Crystal record: PbPt3S4Se4 (P2/m)

PbPt3S4Se4 was derived from SnPt3S4Se4 (P2/m; itself made from PtSe2 by substitution) by replacing Sn by Zr, then replacing Zr by Pb.

Method
We optimised the atoms and lattice with plane-wave rVV10 in the DFT code, keeping the symmetry. We then ran r2SCAN+rVV10 on the result.

Computing times, on virtual CPUs of a shared Intel Xeon (Granite Rapids) server
Method | k-points | One run
rVV10 | 5×9×3 | 2.5 min on 1 CPU
r2SCAN+rVV10 | 5×9×3 | 2.9 min on 1 CPU
One run is the wall time to compute the 12-atom cell from scratch, at fixed geometry with those k-points, plus any analysis of its bands, orbitals and charges, which differs between methods.

The density of states is a broadened average over interpolated bands, and can be 20% or more from the value at the Fermi level itself. The formation energy's elemental references include the S8 molecule. The geometry comes from the rVV10 functional, which tends to make lattice constants too large, by up to about 3%.

Structure
data_PbPt3S4Se4
_symmetry_space_group_name_H-M 'P2/m'
_symmetry_Int_Tables_number 10
_cell_length_a 6.57
_cell_length_b 3.769
_cell_length_c 10.563
_cell_angle_alpha 90
_cell_angle_beta 90.96
_cell_angle_gamma 90
loop_
_atom_site_label
_atom_site_fract_x
_atom_site_fract_y
_atom_site_fract_z
S1 0.1646 0.5 0.3889
S2 0.3363 0 0.6107
Se1 0.8058 0.5 0.1551
Se2 0.3636 0 0.1395
Pb1 0 0 0
Pt1 0 0 0.5
Pt2 0.5 0.5 0
Pt3 0.5 0.5 0.5

Properties
Property | Method and value
Formation energy (eV/atom) | rVV10 gives −0.293
Volume per atom (Å³) | rVV10 gives 21.79
Density of states within 0.4 eV of E_F (states/eV per atom) | rVV10 gives 0.25, r2SCAN+rVV10 gives 0.19

It has no band gap in rVV10, and the states at the Fermi level are mainly Se p and S p. The tight-binding model GFN1-xTB has no result, as it relaxes the parent to another structure.